Relaxed structures: Ge3Si2C3

In Ge3Si2C3, every Si atom was replaced by Sn or Pb. Each began in the structure of Ge3Si2C3, and the atoms and the lattice relaxed within its symmetry.

Ge3Si2C3 (P-6m2), unstable to distortion according to a learned potential, relaxed in r2SCAN+rVV10 (VASP):
{"group": "P-6m2", "cell": {"a": 3.417, "c": 14.234}, "sites": [["C", "1c", "1/3", "2/3", 0], ["C", "2i", "2/3", "1/3", 0.2466], ["Ge", "1d", "1/3", "2/3", 0.5], ["Ge", "2g", 0, 0, 0.2457], ["Si", "1a", 0, 0, 0], ["Si", "1b", 0, 0, 0.5]]}

Ge3Si2C3 (P-6m2), unstable to distortion according to a learned potential, relaxed in rev-vdW-DF2 (VASP):
{"group": "P-6m2", "cell": {"a": 3.442, "c": 14.002}, "sites": [["C", "1c", "1/3", "2/3", 0], ["C", "2i", "2/3", "1/3", 0.2456], ["Ge", "1d", "1/3", "2/3", 0.5], ["Ge", "2g", 0, 0, 0.2437], ["Si", "1a", 0, 0, 0], ["Si", "1b", 0, 0, 0.5]]}

Ge3Sn2C3 (P-6m2), unstable to distortion according to a learned potential, relaxed in r2SCAN+rVV10 (VASP):
{"group": "P-6m2", "cell": {"a": 3.752, "c": 13.933}, "sites": [["C", "1c", "1/3", "2/3", 0], ["C", "2i", "2/3", "1/3", 0.2438], ["Ge", "1d", "1/3", "2/3", 0.5], ["Ge", "2g", 0, 0, 0.2366], ["Sn", "1a", 0, 0, 0], ["Sn", "1b", 0, 0, 0.5]]}

Ge3Sn2C3 (P-6m2), unstable to distortion according to a learned potential, relaxed in rev-vdW-DF2 (VASP):
{"group": "P-6m2", "cell": {"a": 3.792, "c": 13.843}, "sites": [["C", "1c", "1/3", "2/3", 0], ["C", "2i", "2/3", "1/3", 0.2485], ["Ge", "1d", "1/3", "2/3", 0.5], ["Ge", "2g", 0, 0, 0.2366], ["Sn", "1a", 0, 0, 0], ["Sn", "1b", 0, 0, 0.5]]}

Ge3Pb2C3 (P-6m2), unstable to distortion according to a learned potential, relaxed in rev-vdW-DF2 (VASP) (doubtful: two programs disagree under rev-vdW-DF2):
{"group": "P-6m2", "cell": {"a": 3.935, "c": 13.446}, "sites": [["C", "1c", "1/3", "2/3", 0], ["C", "2i", "2/3", "1/3", 0.2656], ["Ge", "1d", "1/3", "2/3", 0.5], ["Ge", "2g", 0, 0, 0.241], ["Pb", "1a", 0, 0, 0], ["Pb", "1b", 0, 0, 0.5]]}
